Relaxed structures: Nb6As5P

In Nb6As5P, one As atom in 15 (site 1 of 3) was replaced by S or Ge. All runs used one cell of 36 atoms, in which the atoms and the lattice relaxed.

Nb6As5P (C2), relaxed in r2SCAN+rVV10 (VASP):
{"group": "C2", "cell": {"a": 4.873, "b": 11.712, "c": 7.692, "beta": 108.23}, "sites": [["As", "2a", 0, 0.0833, 0], ["As", "4c", 0.1641, 0.5821, 0.3343], ["As", "4c", 0.1693, 0.3325, 0.8354], ["Nb", "2a", 0, 0.5006, 0], ["Nb", "2b", 0, 0.2524, 0.5], ["Nb", "4c", 0.1619, 0.9975, 0.3354], ["Nb", "4c", 0.1652, 0.7514, 0.8271], ["P", "2b", 0, 0.8324, 0.5]]}

S substituting for As (site 1 of 3) in Nb6As5P (C2), 1 in 15, relaxed in PBEsol (VASP):
36
Lattice="5.1147 -5.1041 5.7865 5.1147 -5.1041 -5.7865 5.1153 5.1047 5.7865" pbc="T T T"
S 5.115 -5.104 -4.822
Nb 6.815 -5.141 -2.902
P 8.514 -6.805 -1.938
As 5.132 -3.404 -1.936
As 8.496 -3.397 -1.934
Nb 8.568 -8.504 -0.014
Nb 5.115 -5.104 0.01
Nb 8.51 -5.137 -0.032
Nb 5.126 -1.667 -0.029
Nb 8.563 -1.669 0.023
As 3.408 -3.373 0.943
As 10.236 -6.776 0.954
As 6.829 -3.389 0.956
As 10.224 -3.431 0.954
As 3.404 -0.017 0.951
As 6.826 0.017 0.951
Nb 8.522 -6.805 2.927
Nb 11.911 -6.765 2.914
Nb 5.089 -3.354 2.909
Nb 8.549 -3.442 2.914
Nb 11.937 -3.403 2.927
Nb 5.115 0 2.932
Nb 8.53 0.037 2.884
As 6.796 -5.099 3.832
P 10.23 -5.104 3.845
P 6.831 1.702 3.848
As 6.848 -1.707 3.852
As 10.213 -1.699 3.85
Nb 6.782 -3.434 5.809
Nb 10.219 -3.437 5.757
Nb 6.834 0.033 5.754
Nb 6.777 3.4 5.773
As 8.516 -1.715 6.743
As 11.936 -1.731 6.73
Nb 10.256 -1.749 8.695
As 8.549 -0.004 9.619

Ge substituting for As (site 1 of 3) in Nb6As5P (C2), 1 in 15, relaxed in PBEsol (VASP):
36
Lattice="5.1681 -5.1089 5.7564 5.1681 -5.1089 -5.7564 5.17 5.1107 5.7564" pbc="T T T"
Ge 5.168 -5.109 -4.8
Nb 6.932 -5.149 -2.857
As 5.187 -3.418 -1.951
Nb 8.614 -8.471 -0.02
Nb 5.168 -5.109 0.009
Nb 8.607 -5.14 -0.02
Nb 5.18 -1.67 -0.023
Nb 8.604 -1.713 0.021
As 10.343 -6.804 0.943
As 3.455 -3.395 0.942
As 10.332 -3.412 0.943
As 3.439 -0.017 0.938
As 6.899 0.019 0.938
As 6.887 -3.412 0.957
Nb 8.613 -6.812 2.909
Nb 12.034 -6.772 2.897
Nb 5.142 -3.369 2.896
Nb 8.64 -3.444 2.897
Nb 12.061 -3.404 2.909
Nb 5.169 0.001 2.902
Nb 8.575 0.042 2.899
As 6.868 -5.103 3.837
P 10.337 -5.108 3.818
P 3.452 -1.702 3.821
As 6.904 -1.707 3.821
As 10.319 -1.69 3.805
As 3.434 1.709 3.821
P 6.886 1.704 3.821
Nb 10.326 -3.437 5.733
Nb 6.9 0.033 5.737
Nb 6.892 3.364 5.737
Nb 6.903 -3.394 5.777
As 8.619 -1.695 6.713
As 12.052 -1.712 6.698
Nb 10.365 -1.738 8.652
As 8.639 -0.004 9.594

Ge substituting for As (site 1 of 3) in Nb6As5P (C2), 1 in 15, relaxed in r2SCAN+rVV10 (VASP):
36
Lattice="5.1861 -5.1519 5.8517 5.1861 -5.1519 -5.8517 5.188 5.1539 5.8517" pbc="T T T"
Ge 5.186 -5.152 -4.875
Nb 6.95 -5.19 -2.907
As 5.202 -3.443 -1.975
As 8.633 -3.428 -1.961
Nb 8.645 -8.549 -0.025
Nb 5.186 -5.152 0.003
Nb 8.639 -5.182 -0.025
Nb 5.196 -1.685 -0.027
Nb 8.637 -1.723 0.014
As 10.378 -6.863 0.961
As 3.466 -3.424 0.96
As 6.912 -3.439 0.974
As 10.368 -3.438 0.961
As 3.45 -0.015 0.96
As 6.924 0.017 0.96
Nb 12.076 -6.83 2.939
Nb 8.67 -3.471 2.939
Nb 5.16 -3.4 2.94
Nb 5.187 0.001 2.948
Nb 8.61 0.04 2.945
Nb 8.643 -6.869 2.952
Nb 12.103 -3.433 2.952
P 10.373 -5.151 3.887
As 6.895 -5.147 3.904
P 3.464 -1.718 3.889
As 6.927 -1.722 3.891
As 10.358 -1.707 3.877
P 6.91 1.72 3.889
Nb 10.364 -3.465 5.825
Nb 6.922 0.032 5.827
Nb 6.915 3.399 5.827
Nb 6.923 -3.427 5.865
As 8.648 -1.711 6.826
As 12.094 -1.726 6.812
Nb 10.4 -1.75 8.792
As 8.665 -0.003 9.756
